Relaxed structures: LiV2O4

In LiV2O4, every Li atom was replaced by Na or Al. Each began in the structure of LiV2O4, and the atoms and the lattice relaxed within its symmetry.

NaV2O4 (Fd-3m), spin-polarized, unstable to distortion according to a learned potential, relaxed in r2SCAN (VASP):
{"group": "Fd-3m", "origin": 2, "cell": {"a": 8.53}, "sites": [["Na", "8a", 0.125, 0.125, 0.125], ["O", "32e", 0.0186, 0.0186, 0.7314], ["V", "16d", 0, 0, 0.5]]}

NaV2O4 (Fd-3m), spin-polarized, unstable to distortion according to a learned potential, relaxed in PBEsol (Quantum ESPRESSO):
{"group": "Fd-3m", "origin": 2, "cell": {"a": 8.512}, "sites": [["Na", "8b", 0.125, 0.125, 0.625], ["O", "32e", 0.0196, 0.0196, 0.2304], ["V", "16c", 0, 0, 0]]}

AlV2O4 (Fd-3m), spin-polarized, relaxed in r2SCAN (VASP):
{"group": "Fd-3m", "origin": 2, "cell": {"a": 8.292}, "sites": [["Al", "8b", 0.125, 0.125, 0.625], ["O", "32e", 0.0004, 0.0004, 0.7496], ["V", "16c", 0, 0, 0]]}

AlV2O4 (Fd-3m), spin-polarized, relaxed in PBEsol (Quantum ESPRESSO) (doubtful):
{"group": "Fd-3m", "origin": 2, "cell": {"a": 8.119}, "sites": [["Al", "8a", 0.125, 0.125, 0.125], ["O", "32e", 0.0005, 0.0005, 0.2495], ["V", "16d", 0, 0, 0.5]]}
